Relaxed structures: Ta2WMoP4

One point defect at a time was put into Ta2WMoP4: P vacancy (next to 3 Mo and 3 Ta); Ta vacancy; H interstitial. The perfect cell has 32 atoms. Its lattice was held, and the atoms relaxed.

A neutral P vacancy (next to 3 Mo and 3 Ta) in Ta2WMoP4 (P-6m2), 32-atom cell, relaxed in r2SCAN:
{"group": "P3m1", "cell": {"a": 6.545, "c": 13.006}, "sites": [["Mo", "1b", "1/3", "2/3", 0.0003], ["Mo", "3d", 0.3303, 0.1651, 0.0012], ["P", "1a", 0, 0, 0.1157], ["P", "1a", 0, 0, 0.3774], ["P", "1a", 0, 0, 0.6264], ["P", "3d", 0.5003, 0.0006, 0.3785], ["P", "3d", 0.5009, 0.0018, 0.8791], ["P", "3d", 0.5011, 0.0022, 0.6225], ["P", "3d", 0.502, 0.0039, 0.1195], ["Ta", "1b", "1/3", "2/3", 0.2492], ["Ta", "1b", "1/3", "2/3", 0.7507], ["Ta", "3d", 0.3323, 0.1662, 0.2497], ["Ta", "3d", 0.3329, 0.1665, 0.7494], ["W", "1b", "1/3", "2/3", 0.5003], ["W", "3d", 0.3284, 0.1642, 0.5006]]}

A neutral P vacancy (next to 3 Mo and 3 Ta) in Ta2WMoP4 (P-6m2), 32-atom cell, relaxed in PBEsol:
{"group": "P3m1", "cell": {"a": 6.485, "c": 13.0}, "sites": [["Mo", "1b", "1/3", "2/3", 0.0004], ["Mo", "3d", 0.3281, 0.164, 0.0006], ["P", "1a", 0, 0, 0.1168], ["P", "1a", 0, 0, 0.3772], ["P", "1a", 0, 0, 0.6261], ["P", "3d", 0.5001, 0.0002, 0.3781], ["P", "3d", 0.5009, 0.0018, 0.8794], ["P", "3d", 0.5013, 0.0025, 0.6231], ["P", "3d", 0.5023, 0.0046, 0.1189], ["Ta", "1b", "1/3", "2/3", 0.2486], ["Ta", "1b", "1/3", "2/3", 0.7509], ["Ta", "3d", 0.3319, 0.166, 0.7502], ["Ta", "3d", 0.3326, 0.1663, 0.2494], ["W", "1b", "1/3", "2/3", 0.5004], ["W", "3d", 0.3293, 0.1646, 0.5006]]}

A neutral Ta vacancy in Ta2WMoP4 (P-6m2), 32-atom cell, relaxed in r2SCAN:
{"group": "P3m1", "cell": {"a": 6.545, "c": 13.006}, "sites": [["Mo", "1b", "1/3", "2/3", 0.9999], ["Mo", "3d", 0.3386, 0.1693, 0.9997], ["P", "1a", 0, 0, 0.1202], ["P", "1a", 0, 0, 0.3803], ["P", "1a", 0, 0, 0.6234], ["P", "1a", 0, 0, 0.8761], ["P", "3d", 0.0097, 0.5049, 0.6214], ["P", "3d", 0.0098, 0.5049, 0.8792], ["P", "3d", 0.5005, 0.001, 0.3777], ["P", "3d", 0.5006, 0.0013, 0.1222], ["Ta", "1b", "1/3", "2/3", 0.2493], ["Ta", "3d", 0.3333, 0.1666, 0.2495], ["Ta", "3d", 0.337, 0.1685, 0.7503], ["W", "1b", "1/3", "2/3", 0.5001], ["W", "3d", 0.3401, 0.17, 0.5001]]}

A neutral Ta vacancy in Ta2WMoP4 (P-6m2), 32-atom cell, relaxed in PBEsol:
{"group": "P3m1", "cell": {"a": 6.485, "c": 13.0}, "sites": [["Mo", "1b", "1/3", "2/3", 0.0004], ["Mo", "3d", 0.339, 0.1695, 0.9994], ["P", "1a", 0, 0, 0.1194], ["P", "1a", 0, 0, 0.3804], ["P", "1a", 0, 0, 0.6232], ["P", "1a", 0, 0, 0.877], ["P", "3d", 0.0123, 0.5061, 0.6229], ["P", "3d", 0.0123, 0.5062, 0.8782], ["P", "3d", 0.5006, 0.0013, 0.3775], ["P", "3d", 0.5008, 0.0016, 0.1218], ["Ta", "1b", "1/3", "2/3", 0.2492], ["Ta", "3d", 0.3328, 0.1664, 0.2494], ["Ta", "3d", 0.3361, 0.1681, 0.7504], ["W", "1b", "1/3", "2/3", 0.4997], ["W", "3d", 0.3406, 0.1703, 0.5005]]}

A neutral H interstitial in Ta2WMoP4 (P-6m2), 32-atom cell, relaxed in r2SCAN:
{"group": "P3m1", "cell": {"a": 6.545, "c": 13.006}, "sites": [["H", "1a", 0, 0, 0.2523], ["Mo", "1c", "2/3", "1/3", 0.0012], ["Mo", "3d", 0.1662, 0.3324, 0.0023], ["P", "1b", "1/3", "2/3", 0.123], ["P", "1b", "1/3", "2/3", 0.3811], ["P", "1b", "1/3", "2/3", 0.6232], ["P", "1b", "1/3", "2/3", 0.8804], ["P", "3d", 0.3326, 0.1663, 0.8797], ["P", "3d", 0.3327, 0.1663, 0.6241], ["P", "3d", 0.338, 0.169, 0.1225], ["P", "3d", 0.338, 0.169, 0.3813], ["Ta", "1c", "2/3", "1/3", 0.2515], ["Ta", "1c", "2/3", "1/3", 0.7523], ["Ta", "3d", 0.1669, 0.3338, 0.7523], ["Ta", "3d", 0.1682, 0.3364, 0.2516], ["W", "1c", "2/3", "1/3", 0.5027], ["W", "3d", 0.1659, 0.3319, 0.5016]]}

A neutral H interstitial in Ta2WMoP4 (P-6m2), 32-atom cell, relaxed in PBEsol:
{"group": "P3m1", "cell": {"a": 6.485, "c": 13.0}, "sites": [["H", "1a", 0, 0, 0.2516], ["Mo", "1c", "2/3", "1/3", 0.0013], ["Mo", "3d", 0.1661, 0.3323, 0.0023], ["P", "1b", "1/3", "2/3", 0.1225], ["P", "1b", "1/3", "2/3", 0.381], ["P", "1b", "1/3", "2/3", 0.6235], ["P", "1b", "1/3", "2/3", 0.8808], ["P", "3d", 0.3327, 0.1663, 0.88], ["P", "3d", 0.3327, 0.1664, 0.6245], ["P", "3d", 0.3378, 0.1689, 0.3807], ["P", "3d", 0.3378, 0.1689, 0.1225], ["Ta", "1c", "2/3", "1/3", 0.2514], ["Ta", "1c", "2/3", "1/3", 0.7525], ["Ta", "3d", 0.1669, 0.3338, 0.7524], ["Ta", "3d", 0.1685, 0.337, 0.2514], ["W", "1c", "2/3", "1/3", 0.5027], ["W", "3d", 0.1659, 0.3317, 0.5017]]}
